Relaxed structures: Fe2Ge

In Fe2Ge, every Ge atom was replaced by Si or Pb. Each began in the structure of Fe2Ge, and the atoms and the lattice relaxed within its symmetry.

Fe2Ge (P63/mmc), spin-polarized, unstable to distortion according to a learned potential, relaxed in PBEsol:
{"group": "P6_3/mmc", "cell": {"a": 4.054, "c": 4.91}, "sites": [["Fe", "2a", 0, 0, 0], ["Fe", "2c", "1/3", "2/3", 0.25], ["Ge", "2d", "1/3", "2/3", 0.75]]}

Fe2Si (P63/mmc), spin-polarized, unstable to distortion according to a learned potential, relaxed in PBEsol:
{"group": "P6_3/mmc", "cell": {"a": 3.951, "c": 4.801}, "sites": [["Fe", "2a", 0, 0, 0], ["Fe", "2c", "1/3", "2/3", 0.25], ["Si", "2d", "1/3", "2/3", 0.75]]}

Fe2Pb (P63/mmc), held on the lattice of Fe2Ge, spin-polarized, relaxed in PBEsol:
{"group": "P6_3/mmc", "cell": {"a": 4.054, "c": 4.91}, "sites": [["Fe", "2a", 0, 0, 0], ["Fe", "2c", "1/3", "2/3", 0.25], ["Pb", "2d", "1/3", "2/3", 0.75]]}
